Relaxed structures: SiC

In SiC, one C atom in 20 (site 5 of 5) was replaced by B or N. All runs used one cell of 40 atoms, in which the atoms and the lattice relaxed.

B substituting for C (site 5 of 5) in SiC (P3m1), 1 in 20, relaxed in r2SCAN (our DFT code):
{"group": "P3m1", "cell": {"a": 6.171, "c": 12.678}, "sites": [["B", "1a", 0, 0, 0.7473], ["C", "1a", 0, 0, 0.1504], ["C", "1b", "1/3", "2/3", 0.5497], ["C", "1b", "1/3", "2/3", 0.9508], ["C", "1c", "2/3", "1/3", 0.3474], ["C", "3d", 0.0001, 0.5001, 0.7498], ["C", "3d", 0.0009, 0.5004, 0.1507], ["C", "3d", 0.1668, 0.3335, 0.3496], ["C", "3d", 0.3362, 0.1681, 0.9529], ["C", "3d", 0.3366, 0.1683, 0.5465], ["Si", "1a", 0, 0, 0.0008], ["Si", "1a", 0, 0, 0.5945], ["Si", "1b", "1/3", "2/3", 0.3997], ["Si", "1b", "1/3", "2/3", 0.8007], ["Si", "1c", "2/3", "1/3", 0.1994], ["Si", "3d", 0.0006, 0.5003, 0.0022], ["Si", "3d", 0.1667, 0.3335, 0.2005], ["Si", "3d", 0.335, 0.1675, 0.3982], ["Si", "3d", 0.3395, 0.1698, 0.8038], ["Si", "3d", 0.5006, 0.0012, 0.5988]]}

B substituting for C (site 5 of 5) in SiC (P3m1), 1 in 20, relaxed in HSE06 (VASP):
{"group": "P3m1", "cell": {"a": 6.156, "c": 12.651}, "sites": [["B", "1a", 0, 0, 0.747], ["C", "1a", 0, 0, 0.1504], ["C", "1b", "1/3", "2/3", 0.5498], ["C", "1b", "1/3", "2/3", 0.9508], ["C", "1c", "2/3", "1/3", 0.3473], ["C", "3d", 0.0003, 0.5001, 0.7498], ["C", "3d", 0.0009, 0.5004, 0.1507], ["C", "3d", 0.1668, 0.3335, 0.3496], ["C", "3d", 0.3362, 0.1681, 0.9529], ["C", "3d", 0.3366, 0.1683, 0.5465], ["Si", "1a", 0, 0, 0.0008], ["Si", "1a", 0, 0, 0.5941], ["Si", "1b", "1/3", "2/3", 0.3997], ["Si", "1b", "1/3", "2/3", 0.8007], ["Si", "1c", "2/3", "1/3", 0.1993], ["Si", "3d", 0.0007, 0.5003, 0.0022], ["Si", "3d", 0.1667, 0.3334, 0.2005], ["Si", "3d", 0.3351, 0.1676, 0.3982], ["Si", "3d", 0.3401, 0.17, 0.8041], ["Si", "3d", 0.5006, 0.0012, 0.5988]]}

N substituting for C (site 5 of 5) in SiC (P3m1), 1 in 20, relaxed in r2SCAN (our DFT code):
{"group": "P3m1", "cell": {"a": 6.15, "c": 12.558}, "sites": [["C", "1a", 0, 0, 0.1503], ["C", "1b", "1/3", "2/3", 0.5495], ["C", "1b", "1/3", "2/3", 0.9505], ["C", "1c", "2/3", "1/3", 0.3513], ["C", "3d", 0.0014, 0.5007, 0.7494], ["C", "3d", 0.1666, 0.3333, 0.3503], ["C", "3d", 0.3318, 0.1659, 0.9493], ["C", "3d", 0.3325, 0.1663, 0.5512], ["C", "3d", 0.5002, 0.0004, 0.1501], ["N", "1a", 0, 0, 0.7496], ["Si", "1a", 0, 0, 0.0016], ["Si", "1a", 0, 0, 0.5965], ["Si", "1b", "1/3", "2/3", 0.3986], ["Si", "1b", "1/3", "2/3", 0.8011], ["Si", "1c", "2/3", "1/3", 0.2006], ["Si", "3d", 0.0004, 0.5002, 0.0011], ["Si", "3d", 0.0009, 0.5005, 0.5983], ["Si", "3d", 0.1668, 0.3336, 0.2004], ["Si", "3d", 0.3323, 0.1661, 0.3993], ["Si", "3d", 0.3391, 0.1695, 0.8008]]}
